Relaxed structures: PtTe2

The amount of P in a sheet of PtTe2 was varied, by putting it in place of one Te atom in cells of 36, 21 and 12 atoms. In each cell the atoms and the in-plane lattice relaxed.

A sheet of PtTe2, relaxed in r2SCAN (VASP):
3
Lattice="3.9789 0 0 -1.9894 3.4458 0 0 0 15.6518" pbc="T T F"
Te 0 2.297 6.427
Pt 0 0 7.826
Te 1.989 1.149 9.225

A sheet of PtTe2, relaxed in rSCAN (GPAW):
3
Lattice="3.978 0 0 -1.989 3.4451 0 0 0 15.6518" pbc="T T F"
Te 0 2.297 6.43
Pt 0 0 7.826
Te 1.989 1.148 9.221

P substituting for Te in a sheet of PtTe2, 4.17% P, spin-polarized, relaxed in r2SCAN (VASP):
36
Lattice="11.908 -6.8751 0 0 13.7502 0 0 0 15.6518" pbc="T T F"
Te 7.993 -4.58 6.421
Te 9.947 -1.195 6.421
Te 1.954 -1.101 6.421
Te 5.946 -1.141 6.384
Te 3.915 2.295 6.421
Te 7.939 2.292 6.369
Te 1.961 5.68 6.421
Te 5.962 5.734 6.384
Te 9.954 5.774 6.421
Te 0 9.158 6.384
Te 3.969 9.167 6.369
P 0 2.292 7.007
Pt 5.963 -3.44 7.78
Pt 3.971 -0.001 7.811
Pt 7.946 -0.007 7.78
Pt 5.945 3.435 7.78
Pt 9.926 3.447 7.78
Pt 0 6.878 7.811
Pt 3.962 6.868 7.78
Pt 7.937 6.874 7.811
Pt 1.982 10.322 7.78
Pt 9.983 -3.472 7.869
Pt 0 0.069 7.869
Pt 1.925 3.403 7.869
Te 7.909 -2.275 9.215
Te 5.968 1.149 9.186
Te 9.914 1.156 9.186
Te 3.999 4.6 9.215
Te 7.934 4.57 9.186
Te 1.994 8.031 9.186
Te 5.94 8.024 9.186
Te 0 11.425 9.215
Te 3.974 11.445 9.186
Te 2.016 1.128 9.278
Te 0 4.619 9.278
Te 9.892 8.003 9.278

P substituting for Te in a sheet of PtTe2, 4.17% P, spin-polarized, relaxed in PBE (GPAW):
36
Lattice="12.0132 -6.9358 0 0 13.8716 0 0 0 15.6518" pbc="T T F"
Te 8.062 -4.618 6.434
Te 5.998 -1.151 6.393
Te 10.032 -1.205 6.434
Te 1.97 -1.113 6.434
Te 3.951 2.318 6.434
Te 8.009 2.312 6.379
Te 1.981 5.731 6.434
Te 6.015 5.785 6.393
Te 10.043 5.822 6.434
Te 0 9.238 6.393
Te 4.004 9.248 6.379
P 0 2.312 7.008
Pt 6.014 -3.47 7.779
Pt 4.006 -0.001 7.81
Pt 8.014 -0.006 7.779
Pt 5.999 3.466 7.779
Pt 10.013 3.476 7.779
Pt 0 6.938 7.81
Pt 3.999 6.93 7.779
Pt 8.007 6.935 7.81
Pt 2 10.411 7.779
Pt 10.067 -3.5 7.874
Pt 0 0.065 7.874
Pt 1.946 3.435 7.874
Te 7.974 -2.292 9.205
Te 6.019 1.159 9.174
Te 10.002 1.165 9.174
Te 4.039 4.644 9.205
Te 8.006 4.611 9.174
Te 2.012 8.101 9.174
Te 5.994 8.095 9.174
Te 0 11.52 9.205
Te 4.008 11.547 9.174
Te 2.032 1.139 9.265
Te 0 4.658 9.265
Te 9.981 8.075 9.265

P substituting for Te in a sheet of PtTe2, 7.14% P, spin-polarized, relaxed in r2SCAN (VASP):
21
Lattice="-9.899 3.4291 0 1.9798 -10.2874 0 0 0 15.6518" pbc="T T F"
Te -1.948 -7.999 6.39
Te -3.997 -4.567 6.382
Te 0.014 -4.607 6.382
Te -5.953 -1.172 6.39
Te -1.956 -1.113 6.382
Te -7.938 2.313 6.39
P -7.919 -4.572 6.956
Pt -3.948 -6.858 7.785
Pt 0.057 -6.892 7.824
Pt -7.919 -6.792 7.824
Pt -5.997 -3.462 7.824
Pt -1.98 -3.429 7.763
Pt -7.925 0.01 7.785
Pt -3.965 -0.01 7.785
Te -0.028 -9.161 9.235
Te -5.911 -5.731 9.235
Te -1.996 -5.694 9.196
Te -7.919 -2.254 9.235
Te -3.933 -2.283 9.196
Te -0.01 -2.311 9.196
Te -5.939 1.143 9.19

P substituting for Te in a sheet of PtTe2, 7.14% P, spin-polarized, relaxed in PBE (GPAW):
21
Lattice="-9.9931 3.4617 0 1.9986 -10.3851 0 0 0 15.6518" pbc="T T F"
Te -1.973 -8.071 6.403
Te 0.011 -4.654 6.401
Te -4.036 -4.606 6.401
Te -6.003 -1.179 6.403
Te -1.971 -1.125 6.401
Te -8.013 2.327 6.403
P -7.994 -4.616 6.947
Pt 0.054 -6.954 7.829
Pt -7.995 -6.861 7.829
Pt -3.991 -6.924 7.783
Pt -6.05 -3.493 7.829
Pt -1.999 -3.462 7.763
Pt -7.997 0.006 7.783
Pt -4.001 -0.005 7.783
Te -0.024 -9.245 9.216
Te -5.972 -5.784 9.216
Te -2.026 -5.747 9.186
Te -7.994 -2.28 9.216
Te -3.964 -2.296 9.186
Te -0.006 -2.343 9.186
Te -5.996 1.154 9.178

P substituting for Te in a sheet of PtTe2, 12.5% P, spin-polarized, relaxed in r2SCAN (VASP):
12
Lattice="7.9013 0 0 -3.9507 6.8428 0 0 0 15.6518" pbc="T T F"
Te 3.951 2.279 6.371
Te -1.974 5.703 6.371
Te 1.974 5.703 6.371
P 0 2.281 6.888
Pt 3.951 0 7.781
Pt 0 0.055 7.777
Pt -1.928 3.394 7.777
Pt 1.928 3.394 7.777
Te 1.982 1.137 9.2
Te 5.919 1.137 9.2
Te 0 4.57 9.2
Te 3.951 4.562 9.199

P substituting for Te in a sheet of PtTe2, 12.5% P, spin-polarized, relaxed in PBE (GPAW) (doubtful):
12
Lattice="7.9871 0 0 -3.9936 6.917 0 0 0 15.6518" pbc="T T F"
Te 3.994 2.298 6.393
Te -1.99 5.768 6.393
Te 1.99 5.768 6.393
P 0 2.306 6.89
Pt 3.994 0 7.791
Pt 0 0.058 7.781
Pt -1.947 3.43 7.781
Pt 1.947 3.43 7.781
Te 2.001 1.15 9.182
Te 5.986 1.15 9.182
Te 0 4.616 9.182
Te 3.994 4.611 9.163

P substituting for Te in a sheet of PtTe2, 12.5% P, spin-polarized, relaxed in rSCAN (GPAW):
12
Lattice="7.8995 0 0 -3.9497 6.8412 0 0 0 15.6518" pbc="T T F"
Te 3.95 2.279 6.377
Te -1.973 5.702 6.377
Te 1.973 5.702 6.377
P 0 2.28 6.874
Pt 3.95 0 7.783
Pt 0 0.053 7.779
Pt -1.929 3.394 7.779
Pt 1.929 3.394 7.779
Te 1.979 1.138 9.195
Te 5.92 1.138 9.195
Te 0 4.566 9.195
Te 3.95 4.561 9.2
